Relaxed structures: ScPt6Zn

In ScPt6Zn, every Zn atom was replaced by Al, Cu or In. Each began in the structure of ScPt6Zn, and the atoms and the lattice relaxed within its symmetry.

ScPt6Zn (P4/mmm), relaxed in LDA (VASP):
{"group": "P4/mmm", "cell": {"a": 3.902, "c": 7.746}, "sites": [["Pt", "1c", 0.5, 0.5, 0], ["Pt", "1d", 0.5, 0.5, 0.5], ["Pt", "4i", 0, 0.5, 0.2548], ["Sc", "1a", 0, 0, 0], ["Zn", "1b", 0, 0, 0.5]]}

ScPt6Al (P4/mmm), relaxed in BEEF-vdW (VASP):
{"group": "P4/mmm", "cell": {"a": 3.993, "c": 7.923}, "sites": [["Al", "1b", 0, 0, 0.5], ["Pt", "1c", 0.5, 0.5, 0], ["Pt", "1d", 0.5, 0.5, 0.5], ["Pt", "4i", 0, 0.5, 0.2565], ["Sc", "1a", 0, 0, 0]]}

ScPt6Al (P4/mmm), relaxed in r2SCAN+SOC (our DFT code):
{"group": "P4/mmm", "cell": {"a": 3.942, "c": 7.826}, "sites": [["Al", "1b", 0, 0, 0.5], ["Pt", "1c", 0.5, 0.5, 0], ["Pt", "1d", 0.5, 0.5, 0.5], ["Pt", "4i", 0, 0.5, 0.2569], ["Sc", "1a", 0, 0, 0]]}

ScPt6Cu (P4/mmm), relaxed in PBEsol (our DFT code):
{"group": "P4/mmm", "cell": {"a": 3.895, "c": 7.815}, "sites": [["Cu", "1b", 0, 0, 0.5], ["Pt", "1c", 0.5, 0.5, 0], ["Pt", "1d", 0.5, 0.5, 0.5], ["Pt", "4i", 0, 0.5, 0.2563], ["Sc", "1a", 0, 0, 0]]}

ScPt6Cu (P4/mmm), relaxed in BEEF-vdW (VASP):
{"group": "P4/mmm", "cell": {"a": 3.974, "c": 7.966}, "sites": [["Cu", "1b", 0, 0, 0.5], ["Pt", "1c", 0.5, 0.5, 0], ["Pt", "1d", 0.5, 0.5, 0.5], ["Pt", "4i", 0, 0.5, 0.2552], ["Sc", "1a", 0, 0, 0]]}

ScPt6Cu (P4/mmm), relaxed in r2SCAN+SOC (our DFT code):
{"group": "P4/mmm", "cell": {"a": 3.921, "c": 7.844}, "sites": [["Cu", "1b", 0, 0, 0.5], ["Pt", "1c", 0.5, 0.5, 0], ["Pt", "1d", 0.5, 0.5, 0.5], ["Pt", "4i", 0, 0.5, 0.257], ["Sc", "1a", 0, 0, 0]]}

ScPt6Cu (P4/mmm), relaxed in HSE06 (our DFT code):
{"group": "P4/mmm", "cell": {"a": 3.912, "c": 7.853}, "sites": [["Cu", "1b", 0, 0, 0.5], ["Pt", "1c", 0.5, 0.5, 0], ["Pt", "1d", 0.5, 0.5, 0.5], ["Pt", "4i", 0, 0.5, 0.2559], ["Sc", "1a", 0, 0, 0]]}

ScPt6In (P4/mmm), relaxed in LDA (VASP):
{"group": "P4/mmm", "cell": {"a": 3.951, "c": 7.905}, "sites": [["In", "1b", 0, 0, 0.5], ["Pt", "1c", 0.5, 0.5, 0], ["Pt", "1d", 0.5, 0.5, 0.5], ["Pt", "4i", 0, 0.5, 0.2453], ["Sc", "1a", 0, 0, 0]]}

ScPt6In (P4/mmm), relaxed in BEEF-vdW (VASP):
{"group": "P4/mmm", "cell": {"a": 4.051, "c": 8.103}, "sites": [["In", "1b", 0, 0, 0.5], ["Pt", "1c", 0.5, 0.5, 0], ["Pt", "1d", 0.5, 0.5, 0.5], ["Pt", "4i", 0, 0.5, 0.2445], ["Sc", "1a", 0, 0, 0]]}

ScPt6In (P4/mmm), relaxed in r2SCAN+SOC (our DFT code):
{"group": "P4/mmm", "cell": {"a": 3.994, "c": 7.986}, "sites": [["In", "1b", 0, 0, 0.5], ["Pt", "1c", 0.5, 0.5, 0], ["Pt", "1d", 0.5, 0.5, 0.5], ["Pt", "4i", 0, 0.5, 0.2459], ["Sc", "1a", 0, 0, 0]]}

ScPt6In (P4/mmm), relaxed in HSE06 (our DFT code):
{"group": "P4/mmm", "cell": {"a": 3.989, "c": 7.974}, "sites": [["In", "1b", 0, 0, 0.5], ["Pt", "1c", 0.5, 0.5, 0], ["Pt", "1d", 0.5, 0.5, 0.5], ["Pt", "4i", 0, 0.5, 0.2458], ["Sc", "1a", 0, 0, 0]]}
